InScB2Sb4 (I-42m)

This crystal was derived from InGaB2N4 (I-42m; itself made from BN by substitution) by replacing Ga by Sc, then replacing N by Sb.

Structure relaxed by r2SCAN in our DFT code. Relaxed separately: PBEsol (GPAW), the machine-learned potential MACE-MPA-0 and revTPSS (VASP).

Computing times, on virtual CPUs of a shared AMD EPYC server
Method | k-points | One run
r2SCAN (our DFT code) | 10×10×10 | 2.5 min on 1 CPU
r2SCAN (GPAW) | 10×10×10 | not given
PBEsol (GPAW) | 10×10×10 | not given
revTPSS (VASP) | 10×10×10 | not given
HSE06 (our DFT code) | 10×10×10 | 3.5 min on 16 CPUs
MACE-MPA-0 | n/a | under 1 s on 1 CPU
One run is the wall time to compute the 8-atom cell from scratch, at fixed geometry with those k-points, plus any analysis of its bands, orbitals and charges, which differs between methods.

A machine-learned potential finds that this structure, once disturbed, distorts and gains at least 71 meV per atom. The density of states is a broadened average over interpolated bands, and can be 20% or more from the value at the Fermi level itself.

The crystal is tetragonal (I-42m). Its primitive cell in POSCAR format:
InScB2Sb4
1.0
-2.6784 2.6784 6.8806
2.6784 -2.6784 6.8806
2.6784 2.6784 -6.8806
B Sb Sc In
2 4 1 1
Direct
0.75 0.25 0.5
0.25 0.75 0.5
0.4198 0.8912 0
0.8912 0.4198 0
0.1088 0.1088 0.5286
0.5802 0.5802 0.4714
0.5 0.5 0
0 0 0

At 0 K, MACE-MPA-0 finds a vibration that is very soft or unstable. In r2SCAN it is unstable against its elements.

Property | Method and value
Formation energy (eV/atom) | r2SCAN gives 0.161, PBEsol gives 0.215, MACE-MPA-0 gives 0.164, revTPSS gives 0.246
Volume per atom (Å³) | r2SCAN gives 24.68, PBEsol gives 23.62, MACE-MPA-0 gives 25.01, revTPSS gives 23.86
Bulk modulus (GPa) | MACE-MPA-0 gives 44
Density of states at E_F (states/eV per atom) | r2SCAN gives 0.11, PBEsol gives 0.23, revTPSS gives 0.27

It has no band gap in r2SCAN, and the states at the Fermi level are mainly Sc d and Sb p.